Relaxed structures: MoN

Films of MoN with (11-20) faces were cut to different thicknesses. Each has the bulk's composition, and bare surfaces. The in-plane lattice was held at the bulk's, and all atoms relaxed.

MoN (P-6m2), relaxed in rev-vdW-DF2 (CP2K):
{"group": "P-6m2", "cell": {"a": 2.872, "c": 2.862}, "sites": [["Mo", "1e", "2/3", "1/3", 0], ["N", "1b", 0, 0, 0.5]]}

The (11-20) surface of MoN (P-6m2), 5.7 Å film, relaxed in PBEsol (Quantum ESPRESSO):
8
Lattice="4.9229 0 0 0 2.8235 0 0 0 17.2687" pbc="T T F"
N 0.879 1.412 6.577
Mo 2.348 0 6.684
Mo 0.019 0 7.88
N 3.318 1.412 7.903
Mo 2.481 0 9.389
N 0.856 1.412 9.366
Mo 4.809 0 10.585
N 3.341 1.412 10.691

The (11-20) surface of MoN (P-6m2), 5.7 Å film, relaxed in rev-vdW-DF2 (CP2K):
8
Lattice="4.973 0 0 0 2.8623 0 0 0 17.2687" pbc="T T F"
N 0.881 1.431 6.544
Mo 2.37 0 6.665
Mo 0.022 0 7.872
N 3.357 1.431 7.895
Mo 2.509 0 9.396
N 0.87 1.431 9.374
Mo 4.857 0 10.604
N 3.368 1.431 10.724

The (11-20) surface of MoN (P-6m2), 7.1 Å film, relaxed in PBEsol (Quantum ESPRESSO):
10
Lattice="4.9229 0 0 0 2.8235 0 0 0 18.6917" pbc="T T F"
N 0.86 1.412 6.574
Mo 2.341 0 6.66
Mo 0.023 0 7.885
N 3.319 1.412 7.911
Mo 2.496 0 9.346
N 0.827 1.412 9.346
Mo 0.023 0 10.807
N 3.319 1.412 10.781
Mo 2.341 0 12.032
N 0.86 1.412 12.117

The (11-20) surface of MoN (P-6m2), 7.1 Å film, relaxed in rev-vdW-DF2 (CP2K):
10
Lattice="4.973 0 0 0 2.8623 0 0 0 18.6917" pbc="T T F"
N 0.861 1.431 6.532
Mo 2.363 0 6.63
Mo 0.027 0 7.867
N 3.354 1.431 7.898
Mo 2.526 0 9.346
N 0.84 1.431 9.346
Mo 0.027 0 10.825
N 3.354 1.431 10.794
Mo 2.363 0 12.061
N 0.861 1.431 12.16

The (11-20) surface of MoN (P-6m2), 8.5 Å film, relaxed in PBEsol (Quantum ESPRESSO):
12
Lattice="4.9229 0 0 0 2.8235 0 0 0 20.1146" pbc="T T F"
N 0.843 1.412 6.563
Mo 2.341 0 6.68
Mo 0.031 0 7.862
N 3.328 1.412 7.897
Mo 2.478 0 9.343
N 0.825 1.412 9.361
Mo 0.017 0 10.772
N 3.286 1.412 10.754
N 0.866 1.412 12.217
Mo 2.492 0 12.253
Mo 4.803 0 13.435
N 3.304 1.412 13.552

The (11-20) surface of MoN (P-6m2), 8.5 Å film, relaxed in rev-vdW-DF2 (CP2K):
12
Lattice="4.973 0 0 0 2.8623 0 0 0 20.1146" pbc="T T F"
N 0.846 1.431 6.518
Mo 2.364 0 6.645
Mo 0.032 0 7.838
N 3.363 1.431 7.881
Mo 2.506 0 9.336
N 0.834 1.431 9.353
Mo 0.02 0 10.779
N 3.321 1.431 10.761
N 0.877 1.431 12.234
Mo 2.518 0 12.277
Mo 4.851 0 13.469
N 3.332 1.431 13.596

The (11-20) surface of MoN (P-6m2), 10.0 Å film, relaxed in PBEsol (Quantum ESPRESSO):
14
Lattice="4.9229 0 0 0 2.8235 0 0 0 21.5375" pbc="T T F"
N 0.846 1.412 6.57
Mo 2.342 0 6.677
Mo 0.039 0 7.886
N 3.332 1.412 7.9
Mo 2.462 0 9.324
N 0.82 1.412 9.355
Mo 0.009 0 10.769
N 3.282 1.412 10.769
Mo 2.462 0 12.213
N 0.82 1.412 12.182
N 3.332 1.412 13.637
Mo 0.039 0 13.652
Mo 2.342 0 14.86
N 0.846 1.412 14.968

The (11-20) surface of MoN (P-6m2), 10.0 Å film, relaxed in rev-vdW-DF2 (CP2K):
14
Lattice="4.973 0 0 0 2.8623 0 0 0 21.5375" pbc="T T F"
N 0.851 1.431 6.516
Mo 2.364 0 6.632
Mo 0.039 0 7.853
N 3.366 1.431 7.872
Mo 2.492 0 9.308
N 0.83 1.431 9.341
Mo 0.007 0 10.769
N 3.315 1.431 10.769
Mo 2.492 0 12.229
N 0.83 1.431 12.196
Mo 0.039 0 13.685
N 3.366 1.431 13.666
Mo 2.364 0 14.906
N 0.851 1.431 15.021
